Relaxed structures: Ge5SSe2Te2

Biaxial strain was applied to Ge5SSe2Te2 in the (001) plane. Positive strain is tensile. Indices refer to the conventional cell of the ordered crystal (Cm). On the hexagonal axes of the simpler crystal in which S and Se aren't told apart, (001) is of the type {0001}. The atoms and the rest of the lattice relaxed, so that the only stress is the imposed one.

Ge5SSe2Te2 (Cm), -1.5% biaxial strain in the (001) plane, relaxed in PBEsol (GPAW):
{"group": "Cm", "cell": {"a": 7.0, "b": 3.935, "c": 16.512, "beta": 97.11}, "sites": [["Ge", "2a", 0.0025, 0, 0.015], ["Ge", "2a", 0.097, 0.5, 0.797], ["Ge", "2a", 0.1966, 0, 0.5784], ["Ge", "2a", 0.3053, 0.5, 0.402], ["Ge", "2a", 0.4036, 0, 0.2081], ["S", "2a", 0.4607, 0, 0.4859], ["Se", "2a", 0.0695, 0, 0.3003], ["Se", "2a", 0.1713, 0.5, 0.1065], ["Te", "2a", 0.2757, 0, 0.902], ["Te", "2a", 0.3708, 0.5, 0.6839]]}

Ge5SSe2Te2 (Cm), -3% biaxial strain in the (001) plane, relaxed in PBEsol (GPAW):
{"group": "Cm", "cell": {"a": 6.893, "b": 3.875, "c": 16.963, "beta": 96.75}, "sites": [["Ge", "2a", 0.0883, 0.5, 0.8018], ["Ge", "2a", 0.1832, 0, 0.5833], ["Ge", "2a", 0.2974, 0.5, 0.4062], ["Ge", "2a", 0.3961, 0, 0.2123], ["Ge", "2a", 0.4953, 0.5, 0.019], ["S", "2a", 0.4753, 0, 0.4804], ["Se", "2a", 0.0798, 0, 0.2956], ["Se", "2a", 0.1806, 0.5, 0.1016], ["Te", "2a", 0.2811, 0, 0.8986], ["Te", "2a", 0.3759, 0.5, 0.6801]]}

Ge5SSe2Te2 (Cm), -4.5% biaxial strain in the (001) plane, relaxed in PBEsol (GPAW):
{"group": "Cm", "cell": {"a": 6.786, "b": 3.815, "c": 17.258, "beta": 96.64}, "sites": [["Ge", "2a", 0.0873, 0.5, 0.8026], ["Ge", "2a", 0.1805, 0, 0.5842], ["Ge", "2a", 0.2927, 0.5, 0.4065], ["Ge", "2a", 0.3941, 0, 0.2126], ["Ge", "2a", 0.4947, 0.5, 0.0193], ["S", "2a", 0.4774, 0, 0.4798], ["Se", "2a", 0.0828, 0, 0.295], ["Se", "2a", 0.1841, 0.5, 0.101], ["Te", "2a", 0.2832, 0, 0.8983], ["Te", "2a", 0.3764, 0.5, 0.6796]]}

Ge5SSe2Te2 (Cm), -4.5% biaxial strain in the (001) plane, other dimensions held, relaxed in PBEsol (GPAW):
{"group": "Cm", "cell": {"a": 6.786, "b": 3.815, "c": 16.307, "beta": 97.09}, "sites": [["Ge", "2a", 0.0905, 0.5, 0.7959], ["Ge", "2a", 0.1857, 0, 0.5765], ["Ge", "2a", 0.2963, 0.5, 0.4017], ["Ge", "2a", 0.3967, 0, 0.208], ["Ge", "2a", 0.4973, 0.5, 0.0149], ["S", "2a", 0.4711, 0, 0.4861], ["Se", "2a", 0.0783, 0, 0.3017], ["Se", "2a", 0.1804, 0.5, 0.1082], ["Te", "2a", 0.2815, 0, 0.9029], ["Te", "2a", 0.3751, 0.5, 0.6831]]}
